Relaxed structures: TiNiGe

Biaxial strain was applied to TiNiGe in the (001) plane. Positive strain is tensile. The atoms and the rest of the lattice relaxed, so that the only stress is the imposed one.

TiNiGe (Pnma), relaxed in AM05 (VASP):
{"group": "Pnma", "cell": {"a": 6.173, "b": 3.712, "c": 7.08}, "sites": [["Ge", "4c", 0.2428, 0.75, 0.6213], ["Ni", "4c", 0.139, 0.25, 0.4409], ["Ti", "4c", 0.0256, 0.25, 0.8129]]}

TiNiGe (Pnma), relaxed in TM (VASP):
{"group": "Pnma", "cell": {"a": 6.187, "b": 3.72, "c": 7.095}, "sites": [["Ge", "4c", 0.2409, 0.75, 0.6207], ["Ni", "4c", 0.1396, 0.25, 0.44], ["Ti", "4c", 0.0247, 0.25, 0.8136]]}

TiNiGe (Pnma), relaxed in HISS (our DFT code):
{"group": "Pnma", "cell": {"a": 6.201, "b": 3.68, "c": 7.049}, "sites": [["Ge", "4c", 0.2428, 0.75, 0.6213], ["Ni", "4c", 0.1376, 0.25, 0.4397], ["Ti", "4c", 0.0246, 0.25, 0.8125]]}

TiNiGe (Pnma), relaxed in rev-vdW-DF2 (CP2K):
{"group": "Pnma", "cell": {"a": 6.252, "b": 3.755, "c": 7.151}, "sites": [["Ge", "4c", 0.2454, 0.75, 0.6196], ["Ni", "4c", 0.1387, 0.25, 0.4398], ["Ti", "4c", 0.0257, 0.25, 0.8109]]}

TiNiGe (Pnma), -1.5% biaxial strain in the (001) plane, relaxed in r2SCAN (our DFT code):
{"group": "Pnma", "cell": {"a": 6.135, "b": 3.669, "c": 7.175}, "sites": [["Ge", "4c", 0.2429, 0.75, 0.6215], ["Ni", "4c", 0.139, 0.25, 0.4388], ["Ti", "4c", 0.0281, 0.25, 0.8146]]}

TiNiGe (Pnma), -1.5% biaxial strain in the (001) plane, relaxed in PBEsol (our DFT code):
{"group": "Pnma", "cell": {"a": 6.083, "b": 3.652, "c": 7.154}, "sites": [["Ge", "4c", 0.2435, 0.75, 0.6221], ["Ni", "4c", 0.1401, 0.25, 0.4392], ["Ti", "4c", 0.0291, 0.25, 0.8148]]}

TiNiGe (Pnma), -1.5% biaxial strain in the (001) plane, relaxed in AM05 (VASP):
{"group": "Pnma", "cell": {"a": 6.081, "b": 3.657, "c": 7.162}, "sites": [["Ge", "4c", 0.2436, 0.75, 0.6221], ["Ni", "4c", 0.1404, 0.25, 0.4395], ["Ti", "4c", 0.0292, 0.25, 0.8145]]}

TiNiGe (Pnma), -1.5% biaxial strain in the (001) plane, relaxed in r2SCAN+rVV10 (our DFT code):
{"group": "Pnma", "cell": {"a": 6.114, "b": 3.659, "c": 7.156}, "sites": [["Ge", "4c", 0.243, 0.75, 0.6215], ["Ni", "4c", 0.1393, 0.25, 0.4388], ["Ti", "4c", 0.0283, 0.25, 0.8145]]}

TiNiGe (Pnma), -1.5% biaxial strain in the (001) plane, relaxed in rev-vdW-DF2 (CP2K):
{"group": "Pnma", "cell": {"a": 6.16, "b": 3.698, "c": 7.235}, "sites": [["Ge", "4c", 0.2458, 0.75, 0.6204], ["Ni", "4c", 0.1401, 0.25, 0.4383], ["Ti", "4c", 0.0293, 0.25, 0.8129]]}

TiNiGe (Pnma), -0.75% biaxial strain in the (001) plane, relaxed in r2SCAN (our DFT code):
{"group": "Pnma", "cell": {"a": 6.181, "b": 3.697, "c": 7.132}, "sites": [["Ge", "4c", 0.2428, 0.75, 0.621], ["Ni", "4c", 0.1382, 0.25, 0.4395], ["Ti", "4c", 0.0264, 0.25, 0.8136]]}

TiNiGe (Pnma), -0.75% biaxial strain in the (001) plane, relaxed in PBEsol (our DFT code):
{"group": "Pnma", "cell": {"a": 6.13, "b": 3.68, "c": 7.112}, "sites": [["Ge", "4c", 0.2432, 0.75, 0.6217], ["Ni", "4c", 0.1394, 0.25, 0.44], ["Ti", "4c", 0.0273, 0.25, 0.8139]]}

TiNiGe (Pnma), -0.75% biaxial strain in the (001) plane, relaxed in AM05 (VASP):
{"group": "Pnma", "cell": {"a": 6.127, "b": 3.684, "c": 7.12}, "sites": [["Ge", "4c", 0.2432, 0.75, 0.6217], ["Ni", "4c", 0.1397, 0.25, 0.4402], ["Ti", "4c", 0.0274, 0.25, 0.8137]]}

TiNiGe (Pnma), -0.75% biaxial strain in the (001) plane, relaxed in r2SCAN+rVV10 (our DFT code):
{"group": "Pnma", "cell": {"a": 6.161, "b": 3.686, "c": 7.115}, "sites": [["Ge", "4c", 0.2428, 0.75, 0.6211], ["Ni", "4c", 0.1384, 0.25, 0.4395], ["Ti", "4c", 0.0265, 0.25, 0.8136]]}

TiNiGe (Pnma), -0.75% biaxial strain in the (001) plane, relaxed in HISS (our DFT code):
{"group": "Pnma", "cell": {"a": 6.154, "b": 3.654, "c": 7.087}, "sites": [["Ge", "4c", 0.2431, 0.75, 0.6217], ["Ni", "4c", 0.1382, 0.25, 0.4389], ["Ti", "4c", 0.0261, 0.25, 0.8132]]}

TiNiGe (Pnma), -0.75% biaxial strain in the (001) plane, relaxed in rev-vdW-DF2 (CP2K):
{"group": "Pnma", "cell": {"a": 6.206, "b": 3.726, "c": 7.193}, "sites": [["Ge", "4c", 0.2455, 0.75, 0.62], ["Ni", "4c", 0.1395, 0.25, 0.439], ["Ti", "4c", 0.0276, 0.25, 0.812]]}

TiNiGe (Pnma), +0.75% biaxial strain in the (001) plane, relaxed in r2SCAN (our DFT code):
{"group": "Pnma", "cell": {"a": 6.275, "b": 3.752, "c": 7.052}, "sites": [["Ge", "4c", 0.2426, 0.75, 0.6198], ["Ni", "4c", 0.1364, 0.25, 0.4406], ["Ti", "4c", 0.0228, 0.25, 0.8114]]}

TiNiGe (Pnma), +0.75% biaxial strain in the (001) plane, relaxed in PBEsol (our DFT code):
{"group": "Pnma", "cell": {"a": 6.222, "b": 3.735, "c": 7.033}, "sites": [["Ge", "4c", 0.2425, 0.75, 0.6209], ["Ni", "4c", 0.1379, 0.25, 0.4414], ["Ti", "4c", 0.0238, 0.25, 0.8123]]}

TiNiGe (Pnma), +0.75% biaxial strain in the (001) plane, relaxed in AM05 (VASP):
{"group": "Pnma", "cell": {"a": 6.219, "b": 3.74, "c": 7.04}, "sites": [["Ge", "4c", 0.2424, 0.75, 0.6208], ["Ni", "4c", 0.1384, 0.25, 0.4415], ["Ti", "4c", 0.0237, 0.25, 0.812]]}

TiNiGe (Pnma), +0.75% biaxial strain in the (001) plane, relaxed in r2SCAN+rVV10 (our DFT code):
{"group": "Pnma", "cell": {"a": 6.254, "b": 3.742, "c": 7.036}, "sites": [["Ge", "4c", 0.2425, 0.75, 0.6199], ["Ni", "4c", 0.1368, 0.25, 0.4406], ["Ti", "4c", 0.0229, 0.25, 0.8115]]}

TiNiGe (Pnma), +0.75% biaxial strain in the (001) plane, relaxed in HISS (our DFT code):
{"group": "Pnma", "cell": {"a": 6.247, "b": 3.709, "c": 7.008}, "sites": [["Ge", "4c", 0.2433, 0.75, 0.6209], ["Ni", "4c", 0.1366, 0.25, 0.4396], ["Ti", "4c", 0.0228, 0.25, 0.8107]]}

TiNiGe (Pnma), +0.75% biaxial strain in the (001) plane, relaxed in rev-vdW-DF2 (CP2K):
{"group": "Pnma", "cell": {"a": 6.3, "b": 3.782, "c": 7.11}, "sites": [["Ge", "4c", 0.2453, 0.75, 0.6191], ["Ni", "4c", 0.1378, 0.25, 0.4405], ["Ti", "4c", 0.0238, 0.25, 0.8099]]}

TiNiGe (Pnma), +1.5% biaxial strain in the (001) plane, relaxed in r2SCAN (our DFT code):
{"group": "Pnma", "cell": {"a": 6.322, "b": 3.78, "c": 7.014}, "sites": [["Ge", "4c", 0.2424, 0.75, 0.6191], ["Ni", "4c", 0.1356, 0.25, 0.4411], ["Ti", "4c", 0.0209, 0.25, 0.8103]]}

TiNiGe (Pnma), +1.5% biaxial strain in the (001) plane, relaxed in PBEsol (our DFT code):
{"group": "Pnma", "cell": {"a": 6.269, "b": 3.763, "c": 6.994}, "sites": [["Ge", "4c", 0.2422, 0.75, 0.6204], ["Ni", "4c", 0.1371, 0.25, 0.4421], ["Ti", "4c", 0.0219, 0.25, 0.8115]]}

TiNiGe (Pnma), +1.5% biaxial strain in the (001) plane, relaxed in AM05 (VASP):
{"group": "Pnma", "cell": {"a": 6.266, "b": 3.768, "c": 7.002}, "sites": [["Ge", "4c", 0.242, 0.75, 0.6203], ["Ni", "4c", 0.1377, 0.25, 0.4421], ["Ti", "4c", 0.0218, 0.25, 0.8112]]}

TiNiGe (Pnma), +1.5% biaxial strain in the (001) plane, relaxed in r2SCAN+rVV10 (our DFT code):
{"group": "Pnma", "cell": {"a": 6.3, "b": 3.77, "c": 6.998}, "sites": [["Ge", "4c", 0.2423, 0.75, 0.6192], ["Ni", "4c", 0.1359, 0.25, 0.4411], ["Ti", "4c", 0.0211, 0.25, 0.8105]]}

TiNiGe (Pnma), +1.5% biaxial strain in the (001) plane, relaxed in TM (VASP):
{"group": "Pnma", "cell": {"a": 6.28, "b": 3.777, "c": 7.021}, "sites": [["Ge", "4c", 0.2399, 0.75, 0.6203], ["Ni", "4c", 0.1381, 0.25, 0.4412], ["Ti", "4c", 0.0211, 0.25, 0.8122]]}

TiNiGe (Pnma), +1.5% biaxial strain in the (001) plane, relaxed in HISS (our DFT code):
{"group": "Pnma", "cell": {"a": 6.293, "b": 3.737, "c": 6.97}, "sites": [["Ge", "4c", 0.2428, 0.75, 0.6199], ["Ni", "4c", 0.1359, 0.25, 0.4404], ["Ti", "4c", 0.021, 0.25, 0.8099]]}

TiNiGe (Pnma), +1.5% biaxial strain in the (001) plane, relaxed in rev-vdW-DF2 (CP2K):
{"group": "Pnma", "cell": {"a": 6.347, "b": 3.81, "c": 7.072}, "sites": [["Ge", "4c", 0.2451, 0.75, 0.6185], ["Ni", "4c", 0.137, 0.25, 0.4412], ["Ti", "4c", 0.022, 0.25, 0.809]]}

TiNiGe (Pnma), +1.5% biaxial strain in the (001) plane, other dimensions held, relaxed in r2SCAN (our DFT code):
{"group": "Pnma", "cell": {"a": 6.322, "b": 3.78, "c": 7.092}, "sites": [["Ge", "4c", 0.2426, 0.75, 0.6194], ["Ni", "4c", 0.1359, 0.25, 0.4406], ["Ti", "4c", 0.0223, 0.25, 0.8107]]}

TiNiGe (Pnma), +1.5% biaxial strain in the (001) plane, other dimensions held, relaxed in PBEsol (our DFT code):
{"group": "Pnma", "cell": {"a": 6.269, "b": 3.763, "c": 7.072}, "sites": [["Ge", "4c", 0.2424, 0.75, 0.6206], ["Ni", "4c", 0.1374, 0.25, 0.4415], ["Ti", "4c", 0.0233, 0.25, 0.8118]]}

TiNiGe (Pnma), +1.5% biaxial strain in the (001) plane, other dimensions held, relaxed in AM05 (VASP):
{"group": "Pnma", "cell": {"a": 6.266, "b": 3.768, "c": 7.079}, "sites": [["Ge", "4c", 0.2422, 0.75, 0.6205], ["Ni", "4c", 0.138, 0.25, 0.4416], ["Ti", "4c", 0.0232, 0.25, 0.8116]]}

TiNiGe (Pnma), +1.5% biaxial strain in the (001) plane, other dimensions held, relaxed in r2SCAN+rVV10 (our DFT code):
{"group": "Pnma", "cell": {"a": 6.3, "b": 3.77, "c": 7.075}, "sites": [["Ge", "4c", 0.2425, 0.75, 0.6195], ["Ni", "4c", 0.1362, 0.25, 0.4406], ["Ti", "4c", 0.0225, 0.25, 0.8109]]}

TiNiGe (Pnma), +1.5% biaxial strain in the (001) plane, other dimensions held, relaxed in HISS (our DFT code):
{"group": "Pnma", "cell": {"a": 6.293, "b": 3.737, "c": 7.048}, "sites": [["Ge", "4c", 0.243, 0.75, 0.6203], ["Ni", "4c", 0.1361, 0.25, 0.4398], ["Ti", "4c", 0.0223, 0.25, 0.8104]]}

TiNiGe (Pnma), +1.5% biaxial strain in the (001) plane, other dimensions held, relaxed in rev-vdW-DF2 (CP2K):
{"group": "Pnma", "cell": {"a": 6.347, "b": 3.81, "c": 7.151}, "sites": [["Ge", "4c", 0.2454, 0.75, 0.6187], ["Ni", "4c", 0.1373, 0.25, 0.4405], ["Ti", "4c", 0.0235, 0.25, 0.8093]]}
